Tetragonal Ba3SrNi2Sb2O12 from first principles

This crystal was modelled from Ba2NiBiO6 (Fm-3m) by replacing 25% of the Ba by Sr in an ordered pattern, then replacing Bi by Sb.

How was it computed?
VASP relaxed the cell in r2SCAN, with PBE PAW potentials (O, Ni, Sr_sv, Sb, Ba_sv_GW), a 520 eV cutoff, Gaussian smearing of 0.1 eV. A copy was also relaxed with PBEsol (GPAW) and the machine-learned potential CHGNet 0.3.0.

Computing times, on virtual CPUs of a shared Intel Xeon server
Method | k-points | One run
r2SCAN (VASP) | 6×6×4 | not given
PBEsol (GPAW) | 6×6×4 | 7.5 min on 8 CPUs
v2-sregTM (VASP) | 6×6×4 | not given
r2SCAN+rVV10 (VASP) | 6×6×4 | not given
HSE06 (VASP) | 3×3×2 | not given
CHGNet 0.3.0 | n/a | under 1 s on 1 CPU
PBEsol+DMFT (w2dynamics) | 6×6×4 | not given
One run is the wall time to compute the 20-atom cell from scratch, at fixed geometry with those k-points, plus any analysis of its bands, orbitals and charges, which differs between methods. DMFT's k-points and times are for primitive cells, which can have fewer atoms, and one run covers its bands and all the iterations of its loop.

The properties listed below are for a state with no moment on Ni. Optical values are for the mean permittivity over polarisations, from direct transitions, broadened by 0.1 eV or more, and lack excitons, local fields and phonons. They have a k-mesh of their own (8×8×6), which can leave them a few per cent off. Free electrons have Gaussian fillings of 0.2 eV here, and an assumed damping of 0.1 eV. In tests on known metals, the reflectance of orange or red light was typically 5 points off, but up to 30 in coloured ones such as copper and gold. In tests on known crystals, the index and extinction at 193 nm were typically 0.1 off, and at times 0.6. The density of states is a broadened average over interpolated bands, and can be 20% or more from the value at the Fermi level itself. A review of the runs doubts the extinction coefficient at 193 nm, refractive index at 589 nm, reflectance at 589 nm, density of states and formation energy from r2SCAN (VASP), r2SCAN+rVV10 (VASP) and HSE06 (VASP), as a missing or small moment may come from starting with too little spin, or none.

Where are the atoms?
Tetragonal, P-4m2 (No. 115), with a = 5.640 Å, c = 7.970 Å
O 2g (1/2, 0, 0.497), 2g (1/2, 0, 0.000), 8l (0.248, 0.245, 0.255)
Ni 2g (1/2, 0, 0.252)
Sr 1d (0, 0, 1/2)
Ba 1b (1/2, 1/2, 0), 1a (0, 0, 0), 1c (1/2, 1/2, 1/2)
Sb 2g (0, 1/2, 0.252)

What is known of its stability?
At 0 K, CHGNet 0.3.0 finds it unstable, with imaginary vibration at the zone centre (down to 75i cm⁻¹).

What does the calculation predict?
Property | r2SCAN | PBEsol | CHGNet 0.3.0
Formation energy (eV/atom) | −2.137 | −1.923 | n/a
Volume per atom (Å³) | 12.68 | 12.55 | 13.77
Reflectance at 589 nm (%) | 33.4 | 30.9 | n/a
Refractive index at 589 nm | 1.49 | 1.29 | n/a
Extinction coefficient at 193 nm | 0.12 | 0.37 | n/a
Density of states within 0.4 eV of E_F (states/eV per atom) | 0.18 | 0.33 | n/a

It has no band gap in r2SCAN, and the states at the Fermi level are mainly Ni d and O p. Dynamical mean-field theory (PBEsol+DMFT in w2dynamics; U = 8.9 eV and J = 0.93 eV on Ni d; a static U of 8 eV on O p and 2 eV on Sb p) describes the paramagnet at 600 K. Such results depend on U and J, and some true Mott insulators stay metals. The paramagnet is a metal whose quasiparticles are damped, so its mass enhancement is rough. It has a mass enhancement of 2.5 and no large unscreened d moment.